Relaxed structures: LaZn2In

The outermost plane of In on both faces of a (001) film of LaZn2In was replaced by Al, Cd or Sn. The film has 8 atoms in its cell. They relaxed, at the in-plane lattice that an earlier step gave it.

A (001) film of LaZn2In, about 8 Å thick (on the ordered crystal's own axes), relaxed in PBEsol (VASP):
8
Lattice="5.275 0 0 0 4.2658 0 0 0 18.3091" pbc="T T F"
In 3.956 2.133 6.529
La 1.319 0 6.753
Zn 3.956 0 8.451
Zn 0 2.133 9.155
Zn 2.637 2.133 9.155
Zn 1.319 0 9.858
La 3.956 0 11.556
In 1.319 2.133 11.781

A (001) film of LaZn2In, about 8 Å thick (on the ordered crystal's own axes), relaxed in BEEF-vdW (VASP):
8
Lattice="5.275 0 0 0 4.2658 0 0 0 18.3091" pbc="T T F"
In 3.956 2.133 6.326
La 1.319 0 6.679
Zn 3.956 0 8.408
Zn 0 2.133 9.155
Zn 2.637 2.133 9.155
Zn 1.319 0 9.901
La 3.956 0 11.63
In 1.319 2.133 11.983

A (001) film of LaZn2In, about 8 Å thick (on the ordered crystal's own axes), relaxed in r2SCAN (our DFT code):
8
Lattice="5.275 0 0 0 4.2658 0 0 0 18.3091" pbc="T T F"
In 3.956 2.133 6.526
La 1.319 0 6.666
Zn 3.956 0 8.473
Zn 0 2.133 9.155
Zn 2.637 2.133 9.155
Zn 1.319 0 9.836
La 3.956 0 11.643
In 1.319 2.133 11.783

A (001) film of LaZn2In, about 8 Å thick (on the ordered crystal's own axes), relaxed in vdW-DF2 (SIESTA):
8
Lattice="5.275 0 0 0 4.2658 0 0 0 18.3091" pbc="T T F"
In 3.956 2.133 6.112
La 1.319 0 6.616
Zn 3.956 0 8.387
Zn 0 2.133 9.155
Zn 2.637 2.133 9.155
Zn 1.319 0 9.922
La 3.956 0 11.693
In 1.319 2.133 12.197

A (001) film of LaZn2In, about 8 Å thick (on the ordered crystal's own axes), with Al for the outermost In, relaxed in PBEsol (VASP):
8
Lattice="5.275 0 0 0 4.2658 0 0 0 18.2172" pbc="T T F"
La 1.319 0 6.792
Al 3.956 2.133 6.777
Zn 3.956 0 8.323
Zn 0 2.133 9.109
Zn 2.637 2.133 9.109
Zn 1.319 0 9.894
La 3.956 0 11.426
Al 1.319 2.133 11.44

A (001) film of LaZn2In, about 8 Å thick (on the ordered crystal's own axes), with Al for the outermost In, relaxed in BEEF-vdW (VASP):
8
Lattice="5.275 0 0 0 4.2658 0 0 0 18.2172" pbc="T T F"
La 1.319 0 6.648
Al 3.956 2.133 6.684
Zn 3.956 0 8.322
Zn 0 2.133 9.109
Zn 2.637 2.133 9.109
Zn 1.319 0 9.896
Al 1.319 2.133 11.534
La 3.956 0 11.569

A (001) film of LaZn2In, about 8 Å thick (on the ordered crystal's own axes), with Al for the outermost In, relaxed in r2SCAN (our DFT code):
8
Lattice="5.275 0 0 0 4.2658 0 0 0 18.2172" pbc="T T F"
La 1.319 0 6.687
Al 3.956 2.133 6.776
Zn 3.956 0 8.346
Zn 0 2.133 9.109
Zn 2.637 2.133 9.109
Zn 1.319 0 9.871
Al 1.319 2.133 11.442
La 3.956 0 11.531

A (001) film of LaZn2In, about 8 Å thick (on the ordered crystal's own axes), with Al for the outermost In, relaxed in vdW-DF2 (SIESTA):
8
Lattice="5.275 0 0 0 4.2658 0 0 0 18.2172" pbc="T T F"
Al 3.956 2.133 6.516
La 1.319 0 6.569
Zn 3.956 0 8.323
Zn 0 2.133 9.109
Zn 2.637 2.133 9.109
Zn 1.319 0 9.894
La 3.956 0 11.649
Al 1.319 2.133 11.701

A (001) film of LaZn2In, about 8 Å thick (on the ordered crystal's own axes), with Cd for the outermost In, relaxed in PBEsol (VASP):
8
Lattice="5.275 0 0 0 4.2658 0 0 0 18.2172" pbc="T T F"
Cd 3.956 2.133 6.512
La 1.319 0 6.855
Zn 3.956 0 8.323
Zn 0 2.133 9.109
Zn 2.637 2.133 9.109
Zn 1.319 0 9.894
La 3.956 0 11.363
Cd 1.319 2.133 11.705

A (001) film of LaZn2In, about 8 Å thick (on the ordered crystal's own axes), with Cd for the outermost In, relaxed in BEEF-vdW (VASP):
8
Lattice="5.275 0 0 0 4.2658 0 0 0 18.2172" pbc="T T F"
Cd 3.956 2.133 6.223
La 1.319 0 6.729
Zn 3.956 0 8.313
Zn 0 2.133 9.109
Zn 2.637 2.133 9.109
Zn 1.319 0 9.904
La 3.956 0 11.488
Cd 1.319 2.133 11.994

A (001) film of LaZn2In, about 8 Å thick (on the ordered crystal's own axes), with Cd for the outermost In, relaxed in r2SCAN (our DFT code):
8
Lattice="5.275 0 0 0 4.2658 0 0 0 18.2172" pbc="T T F"
Cd 3.956 2.133 6.505
La 1.319 0 6.756
Zn 3.956 0 8.353
Zn 0 2.133 9.109
Zn 2.637 2.133 9.109
Zn 1.319 0 9.864
La 3.956 0 11.461
Cd 1.319 2.133 11.712

A (001) film of LaZn2In, about 8 Å thick (on the ordered crystal's own axes), with Cd for the outermost In, relaxed in vdW-DF2 (SIESTA):
8
Lattice="5.275 0 0 0 4.2658 0 0 0 18.2172" pbc="T T F"
Cd 3.956 2.133 6.046
La 1.319 0 6.577
Zn 3.956 0 8.3
Zn 0 2.133 9.109
Zn 2.637 2.133 9.109
Zn 1.319 0 9.917
La 3.956 0 11.64
Cd 1.319 2.133 12.171

A (001) film of LaZn2In, about 8 Å thick (on the ordered crystal's own axes), with Sn for the outermost In, relaxed in PBEsol (VASP):
8
Lattice="5.275 0 0 0 4.2658 0 0 0 18.2172" pbc="T T F"
Sn 3.956 2.133 6.487
La 1.319 0 6.706
Zn 3.956 0 8.428
Zn 0 2.133 9.109
Zn 2.637 2.133 9.109
Zn 1.319 0 9.789
La 3.956 0 11.511
Sn 1.319 2.133 11.731

A (001) film of LaZn2In, about 8 Å thick (on the ordered crystal's own axes), with Sn for the outermost In, relaxed in BEEF-vdW (VASP):
8
Lattice="5.275 0 0 0 4.2658 0 0 0 18.2172" pbc="T T F"
Sn 3.956 2.133 6.338
La 1.319 0 6.651
Zn 3.956 0 8.385
Zn 0 2.133 9.109
Zn 2.637 2.133 9.109
Zn 1.319 0 9.832
La 3.956 0 11.566
Sn 1.319 2.133 11.879

A (001) film of LaZn2In, about 8 Å thick (on the ordered crystal's own axes), with Sn for the outermost In, relaxed in r2SCAN (our DFT code):
8
Lattice="5.275 0 0 0 4.2658 0 0 0 18.2172" pbc="T T F"
Sn 3.956 2.133 6.469
La 1.319 0 6.657
Zn 3.956 0 8.439
Zn 0 2.133 9.109
Zn 2.637 2.133 9.109
Zn 1.319 0 9.778
La 3.956 0 11.56
Sn 1.319 2.133 11.748

A (001) film of LaZn2In, about 8 Å thick (on the ordered crystal's own axes), with Sn for the outermost In, relaxed in vdW-DF2 (SIESTA):
8
Lattice="5.275 0 0 0 4.2658 0 0 0 18.2172" pbc="T T F"
Sn 3.956 2.133 6.136
La 1.319 0 6.583
Zn 3.956 0 8.373
Zn 0 2.133 9.109
Zn 2.637 2.133 9.109
Zn 1.319 0 9.844
La 3.956 0 11.634
Sn 1.319 2.133 12.081
